Relaxed structures: MnFe3PtNi3

Films of MnFe3PtNi3 were cut with (010) or (100) faces. Each has the bulk's composition, and bare surfaces. Indices refer to the conventional cell of the ordered crystal (Imm2). On the tetragonal axes of the simpler crystal in which Mn and Fe aren't told apart, (010) is of the type {100} and (100) is of the type {100}. The in-plane lattice was held at the bulk's, and all atoms relaxed.

The (010) surface of MnFe3PtNi3 (Imm2), 9.0 Å film, spin-polarized, relaxed in r2SCAN:
40
Lattice="3.7258 0 0 0 14.1215 0 0 0 20.1694" pbc="T T F"
Mn 1.863 10.763 6.088
Fe 1.863 3.695 6.249
Ni 0 1.707 6.448
Pt 0 8.77 6.394
Fe 1.863 13.954 6.439
Ni 0 5.338 6.53
Fe 1.863 6.909 6.5
Ni 0 12.493 6.566
Fe 0 10.663 8.109
Pt 1.863 1.774 8.186
Mn 0 3.585 8.164
Ni 1.863 8.863 8.191
Ni 1.863 5.256 8.275
Fe 0 6.985 8.311
Ni 1.863 12.305 8.254
Fe 0 14.068 8.356
Ni 0 1.818 10.085
Fe 1.863 3.578 10.085
Ni 0 5.229 10.085
Fe 1.863 7.017 10.085
Pt 0 8.88 10.085
Mn 1.863 10.649 10.085
Ni 0 12.276 10.085
Fe 1.863 14.033 10.085
Fe 0 14.068 11.814
Ni 1.863 5.256 11.895
Fe 0 6.985 11.858
Ni 1.863 12.305 11.915
Pt 1.863 1.774 11.983
Mn 0 3.585 12.006
Ni 1.863 8.863 11.978
Fe 0 10.663 12.06
Ni 0 5.338 13.639
Ni 0 12.493 13.604
Ni 0 1.707 13.721
Fe 1.863 6.909 13.669
Fe 1.863 13.954 13.731
Pt 0 8.77 13.776
Fe 1.863 3.695 13.921
Mn 1.863 10.763 14.081

The (010) surface of MnFe3PtNi3 (Imm2), 9.0 Å film, spin-polarized, relaxed in PBEsol:
40
Lattice="3.5605 0 0 0 14.3924 0 0 0 20.1694" pbc="T T F"
Mn 1.78 10.898 6.287
Pt 0 8.957 6.419
Ni 0 1.807 6.504
Fe 1.78 3.72 6.5
Fe 1.78 7.061 6.545
Fe 1.78 14.283 6.548
Ni 0 12.649 6.625
Ni 0 5.37 6.653
Ni 1.78 8.995 8.229
Fe 0 10.846 8.227
Pt 1.78 1.81 8.255
Ni 1.78 5.406 8.344
Fe 0 7.149 8.278
Ni 1.78 12.575 8.308
Fe 0 14.337 8.298
Mn 0 3.656 8.353
Ni 0 1.762 10.085
Fe 1.78 3.652 10.085
Ni 0 5.437 10.085
Fe 1.78 7.164 10.085
Pt 0 9.013 10.085
Mn 1.78 10.859 10.085
Ni 0 12.589 10.085
Fe 1.78 14.314 10.085
Mn 0 3.656 11.817
Ni 1.78 5.406 11.825
Pt 1.78 1.81 11.914
Fe 0 7.149 11.892
Ni 1.78 8.995 11.94
Fe 0 10.846 11.943
Ni 1.78 12.575 11.862
Fe 0 14.337 11.872
Ni 0 5.37 13.516
Ni 0 12.649 13.544
Fe 1.78 7.061 13.625
Fe 1.78 14.283 13.621
Ni 0 1.807 13.665
Fe 1.78 3.72 13.669
Pt 0 8.957 13.751
Mn 1.78 10.898 13.882

The (100) surface of MnFe3PtNi3 (Imm2), 8.9 Å film, spin-polarized, relaxed in r2SCAN:
40
Lattice="14.1215 0 0 0 3.7103 0 0 0 20.1209" pbc="T T F"
Mn 10.702 1.855 6.084
Fe 3.737 1.855 6.184
Pt 1.757 0 6.341
Ni 8.694 0 6.432
Fe 6.9 1.855 6.425
Ni 5.373 0 6.495
Ni 12.448 0 6.52
Fe 13.987 1.855 6.45
Mn 3.582 0 8.123
Fe 10.664 0 8.091
Pt 8.859 1.855 8.147
Ni 1.784 1.855 8.17
Ni 5.255 1.855 8.239
Ni 12.313 1.855 8.221
Fe 6.982 0 8.312
Fe 14.076 0 8.276
Pt 1.807 0 10.06
Ni 5.236 0 10.06
Ni 8.882 0 10.06
Ni 12.283 0 10.06
Fe 3.604 1.855 10.06
Fe 7.035 1.855 10.06
Mn 10.638 1.855 10.06
Fe 14.025 1.855 10.06
Fe 6.982 0 11.809
Fe 14.076 0 11.845
Ni 5.255 1.855 11.882
Ni 12.313 1.855 11.9
Mn 3.582 0 11.997
Fe 10.664 0 12.03
Ni 1.784 1.855 11.951
Pt 8.859 1.855 11.974
Ni 5.373 0 13.626
Ni 12.448 0 13.601
Ni 8.694 0 13.689
Fe 6.9 1.855 13.696
Fe 13.987 1.855 13.671
Pt 1.757 0 13.78
Fe 3.737 1.855 13.937
Mn 10.702 1.855 14.036

The (100) surface of MnFe3PtNi3 (Imm2), 8.9 Å film, spin-polarized, relaxed in PBEsol:
40
Lattice="14.3924 0 0 0 3.5849 0 0 0 20.1209" pbc="T T F"
Mn 10.856 1.792 6.281
Pt 1.827 0 6.444
Ni 8.903 0 6.476
Fe 3.73 1.792 6.502
Fe 7.074 1.792 6.532
Ni 5.395 0 6.637
Ni 12.623 0 6.61
Fe 14.299 1.792 6.552
Fe 10.871 0 8.217
Ni 1.797 1.792 8.233
Pt 9.021 1.792 8.214
Mn 3.645 0 8.31
Fe 7.137 0 8.279
Fe 14.35 0 8.257
Ni 5.404 1.792 8.325
Ni 12.59 1.792 8.285
Pt 1.775 0 10.06
Ni 5.43 0 10.06
Ni 8.997 0 10.06
Ni 12.592 0 10.06
Fe 3.661 1.792 10.06
Fe 7.182 1.792 10.06
Mn 10.852 1.792 10.06
Fe 14.299 1.792 10.06
Mn 3.645 0 11.811
Fe 7.137 0 11.841
Ni 5.404 1.792 11.796
Ni 12.59 1.792 11.836
Fe 10.871 0 11.903
Fe 14.35 0 11.864
Ni 1.797 1.792 11.888
Pt 9.021 1.792 11.907
Ni 5.395 0 13.484
Ni 12.623 0 13.511
Ni 8.903 0 13.645
Fe 3.73 1.792 13.619
Fe 7.074 1.792 13.589
Fe 14.299 1.792 13.569
Pt 1.827 0 13.677
Mn 10.856 1.792 13.84
